Crystal record: Li2MnSbO4 (Pmn21)

The starting structure is that of NaLi2AsO4 (Pmn21), with Na replaced by Mn, and As replaced by Sb.

VASP relaxed the atoms and the lattice in PBE+U, with PBE PAW potentials (Li_sv, O, Mn_pv, Sb), a 520 eV cutoff, Gaussian smearing of 0.05 eV, U = 3.9 eV on Mn d and 3×4×5 k-points along the computed cell's own vectors. r2SCAN was run once at that geometry, with no U, from the same starting spins. The spins are collinear and spin–orbit coupling is left out, so no moment has an orbital part. An atom's moment is the part within a sphere round it, so the atoms' moments needn't add up to the cell's. In a test, such moments on V to Ni lay typically 0.2 to 0.4 μB from measured ordered moments. In a test, a search of spin orders like the one below ended with antiparallel spins for three in four known antiferromagnets, and with parallel ones for seven in eight ferromagnets.

Computing times, on virtual CPUs of a shared Intel Xeon server
Method | k-points | Work | Runs | Total CPU time
PBE+U (VASP) | 3×4×5 | 1 cell of 16 atoms, relaxed | 7 | 43 min
r2SCAN (VASP) | 3×4×5 | 1 cell of 16 atoms, fixed geometry | 1 | 16 min
A total includes any relaxation, mostly from another method's geometry, and further runs for band edges, spin states, other properties or references, whose cells and meshes can differ.

A machine-learned potential finds that the relaxed structure, once disturbed, distorts and gains about 80 meV per atom or more. In a metal, r2SCAN tends to overstate moments. The PBE+U formation energy is against the pure elements, each relaxed by the same method but with no U on Mn. It includes the fitted corrections of Wang et al. (2021) that the Materials Project uses: −0.687 eV for each O and −1.668 eV for each Mn. In a test on known compounds, such values lay typically 0.05 eV per atom from measured enthalpies, and over 0.18 in one case of ten. It doesn't show whether the crystal is stable against other compounds.

The crystal is orthorhombic (Pmn21). Its 16-atom cell in fractional coordinates:
a, b, c = 7.211, 5.526, 5.2 Å; α, β, γ = 90°, 90°, 90°
Li 0.7498 0.3234 0.5084
Li 0.2498 0.6766 0.0084
Li 0.2502 0.3234 0.5084
Li 0.7502 0.6766 0.0084
O 0 0.8571 0.1041
O 0 0.1768 0.6267
O 0.5 0.1429 0.6041
O 0.5 0.8232 0.1267
O 0.7446 0.3313 0.1264
O 0.7554 0.6687 0.6264
O 0.2446 0.6687 0.6264
O 0.2554 0.3313 0.1264
Mn 0 0.8129 0.5081
Mn 0.5 0.1871 0.0081
Sb 0.5 0.792 0.5115
Sb 0 0.208 0.0115

Spin moments in μB, in the same order of atoms:
PBE+U: 0.00 0.00 0.00 0.00 −0.03 −0.04 −0.03 −0.04 −0.12 −0.12 −0.12 −0.12 4.51 4.51 −0.11 −0.11
r2SCAN: 0.00 0.00 0.00 0.00 −0.01 −0.04 −0.01 −0.04 −0.13 −0.13 −0.13 −0.13 4.37 4.37 −0.12 −0.12

Net spin moment of the 16-atom cell: PBE+U gives 8.44 μB, r2SCAN gives 8.19 μB
Formation energy: PBE+U gives −1.978 eV/atom
Volume: PBE+U gives 12.95 Å³ per atom

In PBE+U the state given has parallel spins, and no gap or one of under 0.1 eV. Its spins started with sizes of 5 μB on Mn. The crystal was first relaxed from a start with parallel spins, and one other pattern of signs was then tried at that geometry. The first state is the one given. The other had antiparallel spins that cancel, and lay 24 meV per atom of Mn above it. An order that wasn't tried may lie lower. The relaxation kept the symmetry of the atoms and their starting spins. Any distortions of under 0.02 Å were then averaged out.